Relaxed structures: CrS2

The amount of Cl in CrS2 was varied, by putting it in place of one S atom in cells of 24 and 12 atoms. In each cell the atoms and the lattice relaxed.

CrS2 (Pa-3), spin-polarized, relaxed in r2SCAN (VASP):
{"group": "Pa-3", "cell": {"a": 5.766}, "sites": [["Cr", "4a", 0, 0, 0], ["S", "8c", 0.1282, 0.6282, 0.8718]]}

Cl substituting for S in CrS2 (Pa-3), 6.25% Cl, spin-polarized, relaxed in r2SCAN (VASP):
{"group": "R3", "cell": {"a": 8.184, "c": 20.115}, "sites": [["Cl", "3a", 0, 0, 0.8226], ["Cr", "3a", 0, 0, 0.0001], ["Cr", "3a", 0, 0, 0.4995], ["Cr", "9b", 0.1664, 0.8325, 0.3331], ["Cr", "9b", 0.1704, 0.341, 0.8339], ["S", "3a", 0, 0, 0.1868], ["S", "3a", 0, 0, 0.3157], ["S", "3a", 0, 0, 0.6754], ["S", "9b", 0.0049, 0.2543, 0.9385], ["S", "9b", 0.0059, 0.2536, 0.4381], ["S", "9b", 0.0845, 0.6726, 0.2279], ["S", "9b", 0.0867, 0.6717, 0.7286]]}

Cl substituting for S in CrS2 (Pa-3), 6.25% Cl, spin-polarized, relaxed in PBEsol (GPAW):
{"group": "R3", "cell": {"a": 7.986, "c": 19.621}, "sites": [["Cl", "3a", 0, 0, 0.8205], ["Cr", "3a", 0, 0, 0.4997], ["Cr", "3a", 0, 0, 0.9999], ["Cr", "9b", 0, 0.5001, 0.0002], ["Cr", "9b", 0.1706, 0.8293, 0.8339], ["S", "3a", 0, 0, 0.1873], ["S", "3a", 0, 0, 0.3153], ["S", "3a", 0, 0, 0.6757], ["S", "9b", 0.0021, 0.2526, 0.9383], ["S", "9b", 0.0023, 0.2511, 0.4378], ["S", "9b", 0.0834, 0.6702, 0.2282], ["S", "9b", 0.0853, 0.6681, 0.7289]]}

Cl substituting for S in CrS2 (Pa-3), 12.5% Cl, spin-polarized, relaxed in r2SCAN (VASP):
{"group": "R3", "cell": {"a": 8.207, "c": 10.145}, "sites": [["Cl", "3a", 0, 0, 0.3487], ["Cr", "3a", 0, 0, 0.0017], ["Cr", "9b", 0.1701, 0.3424, 0.335], ["S", "3a", 0, 0, 0.639], ["S", "9b", 0.0073, 0.7504, 0.1235], ["S", "9b", 0.087, 0.4141, 0.545]]}

Cl substituting for S in CrS2 (Pa-3), 12.5% Cl, spin-polarized, relaxed in PBEsol (GPAW):
{"group": "R3", "cell": {"a": 8.019, "c": 9.853}, "sites": [["Cl", "3a", 0, 0, 0.3548], ["Cr", "3a", 0, 0, 0.0012], ["Cr", "9b", 0.1699, 0.3409, 0.3331], ["S", "3a", 0, 0, 0.6422], ["S", "9b", 0.0039, 0.75, 0.1234], ["S", "9b", 0.0856, 0.4152, 0.544]]}
